Trigonal Ag4Sn2Se5 from first principles

The starting structure is a calculated one from the Alexandria database (agm003361450).

Method
We optimised the atoms and lattice with plane-wave r2SCAN in our DFT code, keeping the symmetry. We then ran the hybrid HSE06 (our DFT code) on the result. For comparison we relaxed it with PBEsol (our DFT code) and the machine-learned potential PET-MAD-S 1.6.

Computing times, on virtual CPUs of a shared AMD EPYC server
Method | k-points | One run
r2SCAN (our DFT code) | 9×9×9 | 2.9 min on 2 CPUs
r2SCAN (VASP) | 9×9×9 | not given
PBEsol (our DFT code) | 9×9×9 | 1.8 min on 2 CPUs
SCAN+rVV10 (VASP) | 9×9×9 | not given
r2SCAN+D3(BJ)-ATM (our DFT code) | 9×9×9 | 73 s on 2 CPUs
HSE06 (our DFT code) | 9×9×9 | 73 s on 16 CPUs
HISS (our DFT code) | 9×9×9 | 85 s on 16 CPUs
PET-MAD-S 1.6 | n/a | under 1 s on 1 CPU
One run is the wall time to compute the 11-atom cell from scratch, at fixed geometry with those k-points, plus any analysis of its bands, orbitals and charges, which differs between methods.

HSE06 tends to make a metal's bands too wide and its moments too large, so a GGA is often nearer to measurement. The density of states is a broadened average over interpolated bands, and can be 20% or more from the value at the Fermi level itself.

Structure
{"space_group": "R-3m (No. 166, hexagonal axes)", "abc_angstrom": [4.189, 4.189, 54.868], "angles": [90, 90, 120], "sites": [["Se", "3a", 0, 0, 0], ["Se", "6c", 0, 0, 0.1326], ["Se", "6c", 0, 0, 0.2704], ["Ag", "6c", 0, 0, 0.0862], ["Ag", "6c", 0, 0, 0.1847], ["Sn", "6c", 0, 0, 0.3658]]}

Properties
Property | Method and value
Formation energy (eV/atom) | r2SCAN gives −0.171, PBEsol gives −0.134, PET-MAD-S 1.6 gives −0.172
Volume per atom (Å³) | r2SCAN gives 25.27, PBEsol gives 24.32, PET-MAD-S 1.6 gives 25.36
Bulk modulus (GPa) | PBEsol gives 60
Density of states within 0.4 eV of E_F (states/eV per atom) | r2SCAN gives 0.45, HSE06 gives 0.40, PBEsol gives 0.44
Shear modulus (GPa) | PBEsol gives 11
Debye temperature from elasticity (K) | PBEsol gives 151
Highest phonon at Γ (cm⁻¹) | PBEsol gives 196, PET-MAD-S 1.6 gives 183

It has no band gap in r2SCAN. It has none in HSE06 or HISS either.

Stability
At 0 K, PBEsol finds no imaginary vibration at the zone centre, though PET-MAD-S 1.6 finds almost no stiffness against one strain.